Relaxed structures: Fe3AlInSi3

Biaxial strain was applied to Fe3AlInSi3 in the (001) plane. Positive strain is tensile. Indices refer to the conventional cell of the ordered crystal (P-1). The atoms and the rest of the lattice relaxed, so that the only stress is the imposed one.

Fe3AlInSi3 (P-1), -2% biaxial strain in the (001) plane, relaxed in HSE06 (VASP):
{"group": "P-1", "cell": {"a": 4.475, "b": 6.284, "c": 7.673, "alpha": 101.82, "beta": 106.61, "gamma": 100.36}, "sites": [["Al", "2i", 0.4099, 0.6761, 0.0442], ["Fe", "2i", 0.0386, 0.284, 0.4074], ["Fe", "2i", 0.1416, 0.3121, 0.0607], ["Fe", "2i", 0.3715, 0.0257, 0.2321], ["In", "2i", 0.0466, 0.646, 0.2737], ["Si", "2i", 0.1817, 0.9758, 0.8901], ["Si", "2i", 0.2829, 0.0542, 0.5386], ["Si", "2i", 0.4665, 0.5987, 0.6485]]}

Fe3AlInSi3 (P-1), -2% biaxial strain in the (001) plane, relaxed in PBEsol (VASP):
{"group": "P-1", "cell": {"a": 4.505, "b": 6.296, "c": 7.704, "alpha": 101.6, "beta": 106.5, "gamma": 100.62}, "sites": [["Al", "2i", 0.409, 0.6758, 0.0446], ["Fe", "2i", 0.0424, 0.287, 0.4097], ["Fe", "2i", 0.1431, 0.3108, 0.0604], ["Fe", "2i", 0.3707, 0.0267, 0.2322], ["In", "2i", 0.0483, 0.6466, 0.2736], ["Si", "2i", 0.1822, 0.9747, 0.8879], ["Si", "2i", 0.2822, 0.0517, 0.5385], ["Si", "2i", 0.4613, 0.5961, 0.6483]]}

Fe3AlInSi3 (P-1), -2% biaxial strain in the (001) plane, relaxed in r2SCAN (VASP):
{"group": "P-1", "cell": {"a": 4.508, "b": 6.312, "c": 7.724, "alpha": 101.63, "beta": 106.56, "gamma": 100.63}, "sites": [["Al", "2i", 0.4092, 0.6763, 0.0435], ["Fe", "2i", 0.042, 0.2848, 0.4092], ["Fe", "2i", 0.1433, 0.3114, 0.0609], ["Fe", "2i", 0.3721, 0.0267, 0.2326], ["In", "2i", 0.047, 0.6454, 0.273], ["Si", "2i", 0.1827, 0.9758, 0.8901], ["Si", "2i", 0.2802, 0.0482, 0.5363], ["Si", "2i", 0.4632, 0.5964, 0.6476]]}

Fe3AlInSi3 (P-1), -1% biaxial strain in the (001) plane, relaxed in HSE06 (VASP):
{"group": "P-1", "cell": {"a": 4.521, "b": 6.348, "c": 7.646, "alpha": 102.06, "beta": 106.85, "gamma": 100.36}, "sites": [["Al", "2i", 0.4113, 0.6768, 0.0449], ["Fe", "2i", 0.0396, 0.2836, 0.4074], ["Fe", "2i", 0.1416, 0.3116, 0.0604], ["Fe", "2i", 0.3719, 0.0263, 0.2324], ["In", "2i", 0.0469, 0.6451, 0.2739], ["Si", "2i", 0.1808, 0.976, 0.8908], ["Si", "2i", 0.2825, 0.0538, 0.5376], ["Si", "2i", 0.4666, 0.5992, 0.6488]]}

Fe3AlInSi3 (P-1), -1% biaxial strain in the (001) plane, relaxed in PBEsol (VASP):
{"group": "P-1", "cell": {"a": 4.551, "b": 6.36, "c": 7.673, "alpha": 101.85, "beta": 106.76, "gamma": 100.62}, "sites": [["Al", "2i", 0.4103, 0.6763, 0.0451], ["Fe", "2i", 0.0434, 0.2865, 0.4097], ["Fe", "2i", 0.1432, 0.3103, 0.0602], ["Fe", "2i", 0.3711, 0.0273, 0.2324], ["In", "2i", 0.0489, 0.6457, 0.2738], ["Si", "2i", 0.1812, 0.9749, 0.8886], ["Si", "2i", 0.2815, 0.0511, 0.5374], ["Si", "2i", 0.4609, 0.5967, 0.6486]]}

Fe3AlInSi3 (P-1), -1% biaxial strain in the (001) plane, relaxed in r2SCAN (VASP):
{"group": "P-1", "cell": {"a": 4.554, "b": 6.377, "c": 7.694, "alpha": 101.87, "beta": 106.79, "gamma": 100.63}, "sites": [["Al", "2i", 0.4107, 0.677, 0.0441], ["Fe", "2i", 0.043, 0.2842, 0.4093], ["Fe", "2i", 0.1433, 0.3109, 0.0607], ["Fe", "2i", 0.3725, 0.0273, 0.2329], ["In", "2i", 0.0475, 0.6444, 0.2732], ["Si", "2i", 0.1816, 0.9759, 0.8908], ["Si", "2i", 0.2795, 0.0474, 0.5353], ["Si", "2i", 0.4631, 0.5969, 0.6479]]}

Fe3AlInSi3 (P-1), +1% biaxial strain in the (001) plane, relaxed in HSE06 (VASP):
{"group": "P-1", "cell": {"a": 4.612, "b": 6.477, "c": 7.602, "alpha": 102.59, "beta": 107.33, "gamma": 100.35}, "sites": [["Al", "2i", 0.4144, 0.6788, 0.0469], ["Fe", "2i", 0.0422, 0.2829, 0.4075], ["Fe", "2i", 0.1416, 0.3102, 0.0598], ["Fe", "2i", 0.373, 0.0276, 0.2333], ["In", "2i", 0.0467, 0.6427, 0.2739], ["Si", "2i", 0.1784, 0.9759, 0.8918], ["Si", "2i", 0.2818, 0.0532, 0.5357], ["Si", "2i", 0.4667, 0.5999, 0.6493]]}

Fe3AlInSi3 (P-1), +1% biaxial strain in the (001) plane, relaxed in PBEsol (VASP):
{"group": "P-1", "cell": {"a": 4.643, "b": 6.489, "c": 7.621, "alpha": 102.37, "beta": 107.27, "gamma": 100.62}, "sites": [["Al", "2i", 0.4134, 0.678, 0.0468], ["Fe", "2i", 0.0459, 0.2857, 0.4101], ["Fe", "2i", 0.1434, 0.3091, 0.0599], ["Fe", "2i", 0.3725, 0.0287, 0.2332], ["In", "2i", 0.0497, 0.6433, 0.274], ["Si", "2i", 0.1784, 0.9749, 0.8897], ["Si", "2i", 0.2803, 0.05, 0.5354], ["Si", "2i", 0.4601, 0.5975, 0.6491]]}

Fe3AlInSi3 (P-1), +1% biaxial strain in the (001) plane, relaxed in r2SCAN (VASP):
{"group": "P-1", "cell": {"a": 4.646, "b": 6.506, "c": 7.646, "alpha": 102.4, "beta": 107.28, "gamma": 100.63}, "sites": [["Al", "2i", 0.414, 0.6789, 0.0461], ["Fe", "2i", 0.0456, 0.2831, 0.4096], ["Fe", "2i", 0.1435, 0.3096, 0.0601], ["Fe", "2i", 0.3736, 0.0288, 0.2338], ["In", "2i", 0.0476, 0.6417, 0.2732], ["Si", "2i", 0.1788, 0.9757, 0.8919], ["Si", "2i", 0.2784, 0.0462, 0.5333], ["Si", "2i", 0.4632, 0.5976, 0.6485]]}

Fe3AlInSi3 (P-1), +2% biaxial strain in the (001) plane, relaxed in HSE06 (VASP):
{"group": "P-1", "cell": {"a": 4.658, "b": 6.541, "c": 7.584, "alpha": 102.86, "beta": 107.57, "gamma": 100.35}, "sites": [["Al", "2i", 0.4163, 0.6801, 0.0482], ["Fe", "2i", 0.0439, 0.2826, 0.4076], ["Fe", "2i", 0.1416, 0.3094, 0.0595], ["Fe", "2i", 0.3737, 0.0286, 0.2339], ["In", "2i", 0.0463, 0.6412, 0.2739], ["Si", "2i", 0.1768, 0.9758, 0.8922], ["Si", "2i", 0.2816, 0.0529, 0.5348], ["Si", "2i", 0.4669, 0.6001, 0.6495]]}

Fe3AlInSi3 (P-1), +2% biaxial strain in the (001) plane, relaxed in PBEsol (VASP):
{"group": "P-1", "cell": {"a": 4.689, "b": 6.553, "c": 7.599, "alpha": 102.64, "beta": 107.53, "gamma": 100.62}, "sites": [["Al", "2i", 0.4153, 0.6793, 0.0478], ["Fe", "2i", 0.0475, 0.2853, 0.4104], ["Fe", "2i", 0.1435, 0.3084, 0.0596], ["Fe", "2i", 0.3735, 0.0297, 0.2338], ["In", "2i", 0.0499, 0.6419, 0.274], ["Si", "2i", 0.1766, 0.9747, 0.89], ["Si", "2i", 0.2797, 0.0496, 0.5345], ["Si", "2i", 0.4598, 0.5977, 0.6493]]}

Fe3AlInSi3 (P-1), +2% biaxial strain in the (001) plane, relaxed in r2SCAN (VASP):
{"group": "P-1", "cell": {"a": 4.692, "b": 6.57, "c": 7.626, "alpha": 102.68, "beta": 107.52, "gamma": 100.63}, "sites": [["Al", "2i", 0.4161, 0.6803, 0.0474], ["Fe", "2i", 0.0473, 0.2826, 0.4099], ["Fe", "2i", 0.1435, 0.3088, 0.0598], ["Fe", "2i", 0.3744, 0.0298, 0.2344], ["In", "2i", 0.0474, 0.64, 0.2732], ["Si", "2i", 0.177, 0.9755, 0.8922], ["Si", "2i", 0.2778, 0.0456, 0.5324], ["Si", "2i", 0.4633, 0.5978, 0.6488]]}

Fe3AlInSi3 (P-1), +2% biaxial strain in the (001) plane, other dimensions held, relaxed in HSE06 (VASP):
{"group": "P-1", "cell": {"a": 4.658, "b": 6.541, "c": 7.647, "alpha": 102.54, "beta": 107.37, "gamma": 100.35}, "sites": [["Al", "2i", 0.4152, 0.6798, 0.0471], ["Fe", "2i", 0.0428, 0.2816, 0.4075], ["Fe", "2i", 0.1414, 0.3095, 0.0596], ["Fe", "2i", 0.3733, 0.0277, 0.2336], ["In", "2i", 0.0453, 0.6411, 0.2735], ["Si", "2i", 0.1766, 0.976, 0.8921], ["Si", "2i", 0.2811, 0.0515, 0.5347], ["Si", "2i", 0.4689, 0.6013, 0.6494]]}

Fe3AlInSi3 (P-1), +2% biaxial strain in the (001) plane, other dimensions held, relaxed in PBEsol (VASP):
{"group": "P-1", "cell": {"a": 4.689, "b": 6.553, "c": 7.669, "alpha": 102.31, "beta": 107.3, "gamma": 100.62}, "sites": [["Al", "2i", 0.414, 0.6791, 0.0468], ["Fe", "2i", 0.047, 0.2847, 0.4106], ["Fe", "2i", 0.1435, 0.3085, 0.0597], ["Fe", "2i", 0.3732, 0.029, 0.2336], ["In", "2i", 0.0488, 0.642, 0.2735], ["Si", "2i", 0.1762, 0.9749, 0.8898], ["Si", "2i", 0.2794, 0.0482, 0.5343], ["Si", "2i", 0.4615, 0.5987, 0.6492]]}

Fe3AlInSi3 (P-1), +2% biaxial strain in the (001) plane, other dimensions held, relaxed in r2SCAN (VASP):
{"group": "P-1", "cell": {"a": 4.692, "b": 6.57, "c": 7.693, "alpha": 102.33, "beta": 107.33, "gamma": 100.63}, "sites": [["Al", "2i", 0.4147, 0.68, 0.0461], ["Fe", "2i", 0.0465, 0.2819, 0.41], ["Fe", "2i", 0.1435, 0.309, 0.06], ["Fe", "2i", 0.3741, 0.029, 0.2342], ["In", "2i", 0.0466, 0.6402, 0.2728], ["Si", "2i", 0.1766, 0.9758, 0.8921], ["Si", "2i", 0.2773, 0.044, 0.532], ["Si", "2i", 0.465, 0.5989, 0.6486]]}
